Cd2Zn3Hg3S6Se2 (P1)

This crystal was modelled from MgZn3S3Se (Cm; itself made from ZnS by substitution) by replacing Mg by Cd, then replacing 50% of the Zn by Hg in an ordered pattern.

Method
Structure relaxed by PBEsol in the program VASP. Also run on that structure: the hybrid HSE06 (VASP).

Computing times, on virtual CPUs of a shared Intel Xeon server
Method | k-points | One run
PBEsol (VASP) | 4×4×4 | 4.2 min on 4 CPUs
r2SCAN (VASP) | 4×4×4 | 8.2 min on 8 CPUs
PBE0 (VASP) | 2×2×2 | 3.1 min on 16 CPUs
HSE06 (VASP) | 2×2×2 | 3.9 min on 16 CPUs
One run is the wall time to compute the 16-atom cell from scratch, at fixed geometry with those k-points, plus any analysis of its bands, orbitals and charges, which differs between methods. Semilocal runs correct the energies, forces and stresses of PBE0 (VASP) and HSE06 (VASP) for a coarse k-mesh, and a single run's time leaves them out.

Spin-orbit coupling is left out of the properties listed below, though the crystal holds Hg. The formation energy's elemental references include the S8 molecule. The HSE06 k-mesh is coarse, which can put its gap about 0.1 eV off.

Structure
The crystal is triclinic (P1). Its primitive cell in POSCAR format:
Cd2Zn3Hg3S6Se2
1.0
7.5039 -2.0238 0.0287
4.251 2.0182 6.2047
-0.0072 -8.1216 0.0208
Cd S Zn Hg Se
2 6 3 3 2
Direct
0.9253 0.5776 0.1687
0.9268 0.5686 0.6548
0.6061 0.2929 0.1828
0.607 0.2545 0.6464
0.0046 0.3365 0.3322
0.0415 0.3452 0.828
0.1149 0.758 0.6437
0.1004 0.7831 0.1852
0.327 0.6671 0.3347
0.4132 0.0974 0.666
0.8291 0.1617 0.3349
0.3283 0.6645 0.8359
0.4169 0.1022 0.1785
0.8369 0.1639 0.829
0.5063 0.855 0.3514
0.5158 0.8718 0.828

Properties
Band gap (eV): PBEsol gives 0.43, HSE06 gives 1.55
Formation energy (eV/atom): PBEsol gives −0.487
Volume per atom (Å³): PBEsol gives 23.61

In PBEsol the gap is direct in this ordered cell; the valence edge is mainly S p and Se p. PBE0 typically makes a semiconductor's gap 0.5 eV too wide. The hybrid PBE0 in the program VASP disagrees on the band gap, giving 2.22 eV.

Stability
At 0 K, the machine-learned potential MACE-MPA-0 finds no imaginary vibration at the zone centre. Its PBEsol energy of mixing from CdZn3S3Se and CdHg3S3Se in the Cm structure is +3 meV/atom.